Relaxed structures: V4AuC2S

In V4AuC2S, every V atom was replaced by Ti, Nb or Ta. Each began in the structure of V4AuC2S, and the atoms and the lattice relaxed within its symmetry.

V4AuC2S (P-6m2), relaxed in LDA (VASP):
{"group": "P-6m2", "cell": {"a": 2.983, "c": 11.753}, "sites": [["Au", "1e", "2/3", "1/3", 0], ["C", "2h", "1/3", "2/3", 0.2681], ["S", "1b", 0, 0, 0.5], ["V", "2g", 0, 0, 0.185], ["V", "2i", "2/3", "1/3", 0.3619]]}

V4AuC2S (P-6m2), relaxed in r2SCAN+D3(BJ) (our DFT code):
{"group": "P-6m2", "cell": {"a": 3.023, "c": 11.739}, "sites": [["Au", "1e", "2/3", "1/3", 0], ["C", "2h", "1/3", "2/3", 0.2676], ["S", "1b", 0, 0, 0.5], ["V", "2g", 0, 0, 0.1856], ["V", "2i", "2/3", "1/3", 0.3616]]}

Ti4AuC2S (P-6m2), relaxed in PBEsol (our DFT code):
{"group": "P-6m2", "cell": {"a": 3.1, "c": 12.326}, "sites": [["Au", "1e", "2/3", "1/3", 0], ["C", "2h", "1/3", "2/3", 0.2689], ["S", "1b", 0, 0, 0.5], ["Ti", "2g", 0, 0, 0.179], ["Ti", "2i", "2/3", "1/3", 0.3634]]}

Ti4AuC2S (P-6m2), relaxed in LDA (VASP):
{"group": "P-6m2", "cell": {"a": 3.08, "c": 12.23}, "sites": [["Au", "1e", "2/3", "1/3", 0], ["C", "2h", "1/3", "2/3", 0.2683], ["S", "1b", 0, 0, 0.5], ["Ti", "2g", 0, 0, 0.1782], ["Ti", "2i", "2/3", "1/3", 0.3633]]}

Ti4AuC2S (P-6m2), relaxed in r2SCAN+D3(BJ) (our DFT code):
{"group": "P-6m2", "cell": {"a": 3.117, "c": 12.324}, "sites": [["Au", "1e", "2/3", "1/3", 0], ["C", "2h", "1/3", "2/3", 0.2685], ["S", "1b", 0, 0, 0.5], ["Ti", "2g", 0, 0, 0.1782], ["Ti", "2i", "2/3", "1/3", 0.3628]]}

Nb4AuC2S (P-6m2), relaxed in PBEsol (our DFT code):
{"group": "P-6m2", "cell": {"a": 3.22, "c": 12.463}, "sites": [["Au", "1e", "2/3", "1/3", 0], ["C", "2h", "1/3", "2/3", 0.2632], ["Nb", "2g", 0, 0, 0.1764], ["Nb", "2i", "2/3", "1/3", 0.3596], ["S", "1b", 0, 0, 0.5]]}

Nb4AuC2S (P-6m2), relaxed in LDA (VASP):
{"group": "P-6m2", "cell": {"a": 3.219, "c": 12.44}, "sites": [["Au", "1e", "2/3", "1/3", 0], ["C", "2h", "1/3", "2/3", 0.2624], ["Nb", "2g", 0, 0, 0.175], ["Nb", "2i", "2/3", "1/3", 0.3593], ["S", "1b", 0, 0, 0.5]]}

Nb4AuC2S (P-6m2), relaxed in r2SCAN+D3(BJ) (our DFT code):
{"group": "P-6m2", "cell": {"a": 3.25, "c": 12.395}, "sites": [["Au", "1e", "2/3", "1/3", 0], ["C", "2h", "1/3", "2/3", 0.263], ["Nb", "2g", 0, 0, 0.1766], ["Nb", "2i", "2/3", "1/3", 0.3588], ["S", "1b", 0, 0, 0.5]]}

Ta4AuC2S (P-6m2), relaxed in PBEsol (our DFT code):
{"group": "P-6m2", "cell": {"a": 3.202, "c": 12.488}, "sites": [["Au", "1e", "2/3", "1/3", 0], ["C", "2h", "1/3", "2/3", 0.2636], ["S", "1b", 0, 0, 0.5], ["Ta", "2g", 0, 0, 0.1753], ["Ta", "2i", "2/3", "1/3", 0.3589]]}

Ta4AuC2S (P-6m2), relaxed in LDA (VASP):
{"group": "P-6m2", "cell": {"a": 3.191, "c": 12.421}, "sites": [["Au", "1e", "2/3", "1/3", 0], ["C", "2h", "1/3", "2/3", 0.2632], ["S", "1b", 0, 0, 0.5], ["Ta", "2g", 0, 0, 0.1747], ["Ta", "2i", "2/3", "1/3", 0.3587]]}

Ta4AuC2S (P-6m2), relaxed in r2SCAN+D3(BJ) (our DFT code):
{"group": "P-6m2", "cell": {"a": 3.225, "c": 12.415}, "sites": [["Au", "1e", "2/3", "1/3", 0], ["C", "2h", "1/3", "2/3", 0.2637], ["S", "1b", 0, 0, 0.5], ["Ta", "2g", 0, 0, 0.1759], ["Ta", "2i", "2/3", "1/3", 0.3583]]}

Ti4AuC2S (P-6m2), held on the lattice of V4AuC2S, relaxed in r2SCAN (our DFT code):
{"group": "P-6m2", "cell": {"a": 3.042, "c": 11.79}, "sites": [["Au", "1e", "2/3", "1/3", 0], ["C", "2h", "1/3", "2/3", 0.2666], ["S", "1b", 0, 0, 0.5], ["Ti", "2g", 0, 0, 0.1745], ["Ti", "2i", "2/3", "1/3", 0.3632]]}

Ti4AuC2S (P-6m2), held on the lattice of V4AuC2S, relaxed in PBEsol (our DFT code):
{"group": "P-6m2", "cell": {"a": 2.999, "c": 11.823}, "sites": [["Au", "1e", "2/3", "1/3", 0], ["C", "2h", "1/3", "2/3", 0.2671], ["S", "1b", 0, 0, 0.5], ["Ti", "2g", 0, 0, 0.1752], ["Ti", "2i", "2/3", "1/3", 0.364]]}

Ti4AuC2S (P-6m2), held on the lattice of V4AuC2S, relaxed in LDA (VASP):
{"group": "P-6m2", "cell": {"a": 2.983, "c": 11.753}, "sites": [["Au", "1e", "2/3", "1/3", 0], ["C", "2h", "1/3", "2/3", 0.2667], ["S", "1b", 0, 0, 0.5], ["Ti", "2g", 0, 0, 0.1745], ["Ti", "2i", "2/3", "1/3", 0.3638]]}

Ti4AuC2S (P-6m2), held on the lattice of V4AuC2S, relaxed in r2SCAN+D3(BJ) (our DFT code):
{"group": "P-6m2", "cell": {"a": 3.023, "c": 11.739}, "sites": [["Au", "1e", "2/3", "1/3", 0], ["C", "2h", "1/3", "2/3", 0.2665], ["S", "1b", 0, 0, 0.5], ["Ti", "2g", 0, 0, 0.1742], ["Ti", "2i", "2/3", "1/3", 0.3634]]}
